Relaxed structures: MnAg7

In MnAg7, every Mn atom was replaced by Cr, Fe, Co or Cu. Each began in the structure of MnAg7, and the atoms and the lattice relaxed within its symmetry.

FeAg7 (I4/mmm), spin-polarized, relaxed in PBEsol (VASP):
{"group": "I4/mmm", "cell": {"a": 5.696, "c": 7.976}, "sites": [["Ag", "2b", 0, 0, 0.5], ["Ag", "4c", 0, 0.5, 0], ["Ag", "8f", 0.25, 0.25, 0.25], ["Fe", "2a", 0, 0, 0]]}

CuAg7 (I4/mmm), relaxed in PBEsol (VASP) (doubtful: the k-mesh, or the interpolation on it, may be too coarse):
{"group": "I4/mmm", "cell": {"a": 5.731, "c": 7.826}, "sites": [["Ag", "2b", 0, 0, 0.5], ["Ag", "4c", 0, 0.5, 0], ["Ag", "8f", 0.25, 0.25, 0.25], ["Cu", "2a", 0, 0, 0]]}
